Computed properties of MgHg3SeTe2S (Pm)

MgHg3SeTe2S was modelled from MgCd3SeTe3 (Amm2; itself made from CdTe by substitution) by replacing 33.3% of the Te by S in an ordered pattern, then replacing Cd by Hg.

Our DFT code relaxed the cell in r2SCAN, with our DFT code's soft PAW datasets, plane waves to 500 eV, Gaussian smearing of 0.02 eV. A copy was also relaxed with the hybrid HISS (our DFT code), PBEsol (our DFT code) and the machine-learned potential PET-OMat-S.

Computing times, on virtual CPUs of a shared AMD EPYC server
Method | k-points | One run
r2SCAN (our DFT code) | 6×3×3 | 94 s on 1 CPU
r2SCAN (VASP) | 6×3×3 | not given
PBEsol (our DFT code) | 6×3×3 | 52 s on 1 CPU
r2SCAN+rVV10 (our DFT code) | 6×3×3 | 59 s on 1 CPU
TASK (GPAW) | 6×3×3 | not given
HISS (our DFT code) | 4×2×2 | 2.6 min on 1 CPU
PET-OMat-S | n/a | under 1 s on 1 CPU
One run is the wall time to compute the 8-atom cell from scratch, at fixed geometry with those k-points, plus any analysis of its bands, orbitals and charges, which differs between methods. Semilocal runs correct the energies, forces and stresses of HISS (our DFT code) for a coarse k-mesh, and a single run's time leaves them out.

Spin-orbit coupling is left out of the properties listed below, though the crystal holds Hg and Te. The formation energy's elemental references include the S8 molecule. HISS is a doubly range-separated hybrid on PBE, with exact exchange only at middle range.

The crystal is monoclinic (Pm). Its primitive cell in fractional coordinates:
a, b, c = 4.449, 7.679, 7.669 Å; α, β, γ = 70.72°, 90°, 90°
Mg 0 0.0185 0.9608
Se 0.5 0.6233 0.6297
Hg 0 0.4911 0.5149
Hg 0.5 0.4943 0.9999
Hg 0.5 0.9975 0.5191
S 0 0.1264 0.624
Te 0 0.6367 0.1259
Te 0.5 0.1122 0.1257

Mg has 1 S at 2.44 and 3 Te at 2.77 to 2.78 Å.

Band gap (eV): r2SCAN gives 0.00, HISS gives 0.44, PBEsol gives 0.00
Formation energy (eV/atom): r2SCAN gives −0.436, PBEsol gives −0.346, PET-OMat-S gives −0.348
Volume per atom (Å³): r2SCAN gives 30.92, HISS gives 30.25, PBEsol gives 30.15, PET-OMat-S gives 32.01
Bulk modulus (GPa): PBEsol gives 43, PET-OMat-S gives 37
Harmonic-mean electron mass (m_e): HISS gives 0.065
Harmonic-mean hole mass (m_e): HISS gives 0.18
Shear modulus (GPa): PBEsol gives 13, PET-OMat-S gives 13

It has no band gap in r2SCAN. The hybrid HSE06 in our DFT code has no result, as its electronic state failed the program's own checks.

At 0 K, r2SCAN finds no imaginary vibration at the zone centre.